Relaxed structures: Ti2O3

The outermost plane of O on both faces of a (11-20) film of Ti2O3 was replaced by S or Se. The film has 30 atoms in its cell. They relaxed, at the in-plane lattice that an earlier step gave it.

A (11-20) film of Ti2O3, about 8 Å thick, relaxed in PBEsol:
30
Lattice="7.4334 -0.0003 0 -0.5995 5.4311 0 0 0 19.9372" pbc="T T F"
O 5.275 2.715 6.591
O 2.912 0.828 6.737
O 0.205 4.603 6.737
Ti 4.659 1.161 7.375
Ti 5.892 4.27 7.375
Ti 1.117 0.981 7.615
Ti 2 4.45 7.615
O 6.653 0.826 8.128
O 3.898 4.604 8.128
O 1.559 2.715 8.469
O 1.858 0 9.134
O 4.205 1.824 9.143
O 6.346 3.606 9.143
Ti 6.1 1.7 9.861
Ti 4.45 3.731 9.861
Ti 2.384 1.7 10.076
Ti 0.733 3.731 10.076
O 5.575 0 10.804
O 0.488 1.824 10.794
O 2.629 3.607 10.794
O 5.275 2.715 11.468
O 2.936 0.826 11.81
O 0.181 4.605 11.81
Ti 4.834 0.981 12.323
Ti 5.717 4.45 12.323
Ti 0.942 1.161 12.562
Ti 2.175 4.27 12.562
O 6.629 0.828 13.201
O 3.922 4.603 13.201
O 1.559 2.715 13.346

A (11-20) film of Ti2O3, about 8 Å thick, relaxed in r2SCAN:
30
Lattice="7.4334 -0.0003 0 -0.5995 5.4311 0 0 0 19.9372" pbc="T T F"
O 5.275 2.715 6.541
O 2.951 0.804 6.679
O 0.166 4.627 6.679
Ti 4.699 1.146 7.319
Ti 5.852 4.284 7.319
Ti 1.13 0.967 7.553
Ti 1.987 4.464 7.553
O 6.666 0.845 8.169
O 3.885 4.586 8.169
O 1.559 2.715 8.427
O 1.858 0 9.1
O 4.203 1.816 9.139
O 6.348 3.615 9.139
Ti 6.09 1.707 9.875
Ti 4.46 3.724 9.875
Ti 2.373 1.707 10.062
Ti 0.744 3.724 10.062
O 5.575 0 10.838
O 0.486 1.816 10.798
O 2.631 3.615 10.798
O 5.275 2.715 11.51
O 2.949 0.845 11.768
O 0.168 4.586 11.768
Ti 4.846 0.967 12.384
Ti 5.704 4.463 12.384
Ti 0.982 1.147 12.619
Ti 2.135 4.284 12.619
O 6.668 0.804 13.259
O 3.883 4.627 13.259
O 1.559 2.715 13.396

A (11-20) film of Ti2O3, about 8 Å thick, with S for the outermost O, relaxed in PBEsol:
30
Lattice="7.4334 -0.0003 0 -0.5995 5.4311 0 0 0 19.751" pbc="T T F"
S 5.275 2.715 5.857
S 2.959 0.88 5.956
S 0.158 4.551 5.956
Ti 1.056 1.023 7.433
Ti 4.722 1.126 7.404
Ti 5.828 4.304 7.404
Ti 2.061 4.408 7.433
O 6.655 0.803 8.11
O 3.896 4.627 8.11
O 1.559 2.715 8.304
O 1.858 0 8.92
O 4.217 1.868 9.091
O 6.333 3.563 9.091
Ti 2.373 1.683 9.887
Ti 6.09 1.683 9.864
Ti 0.744 3.748 9.887
Ti 4.461 3.748 9.864
O 0.501 1.868 10.66
O 2.617 3.563 10.66
O 5.575 0 10.831
O 5.275 2.715 11.447
O 2.938 0.804 11.641
O 0.179 4.627 11.641
Ti 4.773 1.023 12.318
Ti 1.006 1.127 12.347
Ti 2.111 4.304 12.347
Ti 5.777 4.408 12.318
S 6.676 0.88 13.795
S 3.874 4.551 13.795
S 1.559 2.715 13.893

A (11-20) film of Ti2O3, about 8 Å thick, with S for the outermost O, relaxed in r2SCAN:
30
Lattice="7.4334 -0.0003 0 -0.5995 5.4311 0 0 0 19.751" pbc="T T F"
S 5.275 2.715 5.81
S 2.995 0.849 5.901
S 0.123 4.582 5.901
Ti 1.069 1.016 7.383
Ti 4.763 1.112 7.353
Ti 5.788 4.319 7.353
Ti 2.048 4.415 7.383
O 6.675 0.814 8.129
O 3.875 4.617 8.129
O 1.559 2.715 8.283
O 1.858 0 8.899
O 4.217 1.856 9.071
O 6.333 3.575 9.071
Ti 2.369 1.693 9.889
Ti 6.086 1.693 9.862
Ti 0.748 3.738 9.889
Ti 4.465 3.738 9.862
O 0.5 1.856 10.68
O 2.617 3.575 10.68
O 5.575 0 10.852
O 5.275 2.715 11.468
O 2.958 0.814 11.622
O 0.159 4.617 11.622
Ti 4.786 1.016 12.368
Ti 1.046 1.112 12.398
Ti 2.071 4.319 12.398
Ti 5.765 4.415 12.368
S 6.711 0.849 13.85
S 3.839 4.582 13.85
S 1.559 2.715 13.941

A (11-20) film of Ti2O3, about 8 Å thick, with Se for the outermost O, relaxed in PBEsol:
30
Lattice="7.4334 -0.0003 0 -0.5995 5.4311 0 0 0 19.751" pbc="T T F"
Se 2.921 0.997 5.704
Se 5.275 2.715 5.67
Se 0.196 4.434 5.704
Ti 1.059 1.028 7.425
Ti 4.701 1.06 7.444
Ti 2.059 4.402 7.425
Ti 5.849 4.371 7.444
O 6.646 0.833 8.1
O 3.904 4.598 8.1
O 1.559 2.715 8.303
O 1.858 0 8.962
O 4.224 1.868 9.101
O 6.327 3.563 9.101
Ti 2.38 1.682 9.862
Ti 6.096 1.682 9.889
Ti 0.738 3.749 9.862
Ti 4.454 3.748 9.889
O 0.507 1.868 10.65
O 2.61 3.563 10.65
O 5.575 0 10.789
O 5.275 2.715 11.448
O 2.93 0.833 11.651
O 0.188 4.598 11.651
Ti 4.775 1.028 12.326
Ti 0.985 1.06 12.307
Ti 2.133 4.371 12.307
Ti 5.775 4.402 12.326
Se 6.638 0.997 14.047
Se 3.913 4.434 14.047
Se 1.559 2.715 14.081

A (11-20) film of Ti2O3, about 8 Å thick, with Se for the outermost O, relaxed in r2SCAN:
30
Lattice="7.4334 -0.0003 0 -0.5995 5.4311 0 0 0 19.751" pbc="T T F"
Se 5.275 2.715 5.605
Se 2.939 0.98 5.657
Se 0.178 4.451 5.657
Ti 1.062 1.027 7.378
Ti 4.742 1.059 7.375
Ti 2.055 4.404 7.378
Ti 5.808 4.372 7.375
O 6.665 0.828 8.112
O 3.886 4.602 8.112
O 1.559 2.715 8.291
O 1.858 0 8.918
O 4.215 1.848 9.075
O 6.336 3.583 9.075
Ti 2.371 1.694 9.88
Ti 6.087 1.694 9.871
Ti 0.747 3.737 9.88
Ti 4.463 3.737 9.871
O 0.498 1.848 10.676
O 2.619 3.583 10.676
O 5.575 0 10.833
O 5.275 2.715 11.46
O 2.948 0.828 11.639
O 0.169 4.603 11.639
Ti 4.779 1.027 12.373
Ti 1.026 1.059 12.376
Ti 2.091 4.372 12.376
Ti 5.772 4.404 12.373
Se 6.656 0.979 14.094
Se 1.559 2.715 14.146
Se 3.895 4.451 14.094
